Relaxed structures: Sr2TiMnO6

In Sr2TiMnO6, one Ti atom in 4 was replaced by V or In. All runs used one cell of 40 atoms, in which the atoms and the lattice relaxed.

V substituting for Ti in Sr2TiMnO6 (P4/mmm), 1 in 4, spin-polarized, not the ground state, relaxed in PBEsol (Quantum ESPRESSO):
{"group": "Fmm2", "cell": {"a": 10.907, "b": 15.201, "c": 10.911}, "sites": [["Mn", "8b", 0.25, 0.25, 0.4999], ["Mn", "8c", 0, 0.2495, 0.2503], ["O", "8c", 0, 0.1222, 0.2488], ["O", "8c", 0, 0.1281, 0.7493], ["O", "8d", 0.1216, 0, 0.3685], ["O", "8d", 0.1222, 0, 0.1246], ["O", "8d", 0.1236, 0, 0.6208], ["O", "8d", 0.1272, 0, 0.8715], ["O", "16e", 0.1245, 0.2484, 0.3744], ["O", "16e", 0.1249, 0.2483, 0.125], ["O", "16e", 0.2494, 0.1267, 0.4984], ["Sr", "8c", 0, 0.1297, 0.0009], ["Sr", "8c", 0, 0.1306, 0.5036], ["Sr", "16e", 0.249, 0.1301, 0.7512], ["Ti", "4a", 0, 0, 0.7506], ["Ti", "8d", 0.2442, 0, 0.0065], ["V", "4a", 0, 0, 0.2613]]}
